Crystal record: ZrWN2 (P-3m1)

ZrWN2 was modelled from ZrMoN2 (P-3m1; itself made from MoN by substitution) by replacing Mo by W.

Structure relaxed by PBEsol in a DFT program. Relaxed separately: the machine-learned potential SevenNet-l3i5 and r2SCAN.

Computing times, on virtual CPUs of a shared Intel Xeon (Granite Rapids) server
Method | k-points | One run
PBEsol | 14×14×6 | 14 s on 1 CPU
r2SCAN | 14×14×6 | 20 s on 1 CPU
HSE06 | 8×8×3 | 2.1 min on 1 CPU
SevenNet-l3i5 | n/a | under 1 s on 1 CPU
One run is the wall time to compute the 4-atom cell from scratch, at fixed geometry with those k-points, plus any analysis of its bands, orbitals and charges, which differs between methods.

A machine-learned potential finds that this structure, once disturbed, distorts and gains at least 24 meV per atom. The density of states is a broadened average over interpolated bands, and can be 20% or more from the value at the Fermi level itself.

data_ZrWN2
_symmetry_space_group_name_H-M 'P-3m1'
_symmetry_Int_Tables_number 164
_cell_length_a 2.918
_cell_length_b 2.918
_cell_length_c 5.886
_cell_angle_alpha 90
_cell_angle_beta 90
_cell_angle_gamma 120
loop_
_atom_site_label
_atom_site_fract_x
_atom_site_fract_y
_atom_site_fract_z
N1 0.6667 0.3333 0.2331
Zr1 0 0 0.5
W1 0 0 0

Property | Method and value
Formation energy (eV/atom) | PBEsol gives −0.953, SevenNet-l3i5 gives −0.728, r2SCAN gives −0.864
Volume per atom (Å³) | PBEsol gives 10.85, SevenNet-l3i5 gives 11.44, r2SCAN gives 11.05
Bulk modulus (GPa) | PBEsol gives 318, SevenNet-l3i5 gives 326
Density of states at E_F (states/eV per atom) | PBEsol gives 0.29, r2SCAN gives 0.28
Shear modulus (GPa) | PBEsol gives 185, SevenNet-l3i5 gives 108
Debye temperature from elasticity (K) | PBEsol gives 597, SevenNet-l3i5 gives 466

It has no band gap in PBEsol, and the states at the Fermi level are mainly W d and Zr d.

At 0 K, PBEsol finds no imaginary vibration at the zone centre, though SevenNet-l3i5 finds it unstable, with imaginary vibration in a supercell of 16 atoms (down to 97i cm⁻¹).